CaBiSbO6 (P312)

CaBiSbO6 was modelled from CaBi2O6 (P-31m) by replacing 50% of the Bi by Sb in an ordered pattern.

How was it computed?
We optimised the atoms and lattice with plane-wave HSE06 in VASP, keeping the symmetry. We then ran G0W0@r2SCAN (VASP) on the result. For comparison we relaxed it with r2SCAN (VASP).

Computing times, on virtual CPUs of a shared AMD EPYC server
Method | k-points | One run
HSE06 (VASP) | 3×3×3 | 7.5 min on 4 CPUs
r2SCAN (VASP) | 6×6×6 | 2 min on 1 CPU
SCAN (VASP) | 6×6×6 | 4.1 min on 1 CPU
mTASK (VASP) | 6×6×6 | 9.9 min on 1 CPU
DD-RSH-CAM (VASP) | 3×3×3 | 5.2 min on 4 CPUs
G0W0@r2SCAN (VASP) | 3×3×3 | 9.9 min on 16 CPUs
evGW0@r2SCAN (VASP) | 3×3×3 | 10 min on 16 CPUs
G0W0+BSE (VASP) | 6×6×6 | 11 min on 16 CPUs
One run is the wall time to compute the 9-atom cell from scratch, at fixed geometry with those k-points, plus any analysis of its bands, orbitals and charges, which differs between methods. One run of DD-RSH-CAM (VASP) leaves out the run for its permittivity. Semilocal runs correct the energies, forces and stresses of HSE06 (VASP) for a coarse k-mesh, and a single run's time leaves them out. The time of a method with +BSE in its name includes its semilocal bands and screening, but not the run whose gap it borrows.

The G0W0@r2SCAN gap is rough, as its basis and k-mesh aren't fully converged. Spin-orbit coupling is left out of the properties listed below, though the crystal holds Bi and Sb. The HSE06 k-mesh is coarse, which can put its gap about 0.05 eV off.

Where are the atoms?
The crystal is trigonal (P312). Its primitive cell in POSCAR format:
CaBiSbO6
1.0
-2.6921 0 4.6628
5.3841 0 0
0 5.0564 0
O Ca Sb Bi
6 1 1 1
Direct
0.3582 0.9863 0.2808
0.6282 0.9863 0.7192
0.0137 0.3718 0.2808
0.0137 0.6418 0.7192
0.6282 0.6418 0.2808
0.3582 0.3718 0.7192
0 0 0
0.3333 0.6667 0.5
0.6667 0.3333 0.5

What does the calculation predict?
Property | Method and value
Band gap (eV) | HSE06 gives 3.37, G0W0@r2SCAN gives 3.82, r2SCAN gives 2.10
Formation energy (eV/atom) | HSE06 gives −1.646, r2SCAN gives −1.817
Volume per atom (Å³) | HSE06 gives 14.10, r2SCAN gives 14.11
Harmonic-mean electron mass (m_e) | HSE06 gives 0.429, r2SCAN gives 0.439

In HSE06 the gap is indirect; the conduction edge is mainly O p and Bi s. The self-consistent evGW0@r2SCAN in the program VASP gives a band gap of 4.03 eV. mTASK in the program VASP disagrees on the harmonic-mean electron mass, giving 0.629 m_e. Excitons were added by the Bethe-Salpeter equation (G0W0+BSE, in VASP), on r2SCAN bands moved rigidly to the gap of G0W0@r2SCAN. In tests, such excitons' binding energies lay 10 to 90% above those of published calculations. The ions are held still. In a polar crystal their screening weakens the real binding, at times severalfold if it is well under 1 eV. The equation's k-mesh and limited bands can put its refractive index 5% off, or 10% near the absorption edge. Too narrow a borrowed gap puts the excitons too low by as much, and an index too high. In G0W0+BSE, the lowest direct exciton's binding energy is 0.93 eV, the lowest bright exciton's energy is 3.44 eV and the mean refractive index at 589 nm is 2.01. The binding energy counts from the smallest direct gap, and that exciton is dark or weak.

What is known of its stability?
At 0 K, the machine-learned potential MACE-MPA-0 finds no imaginary vibration in a supercell of 72 atoms. Its HSE06 energy of mixing from CaBi2O6 and CaSb2O6 in the P-31m structure is +4 meV/atom.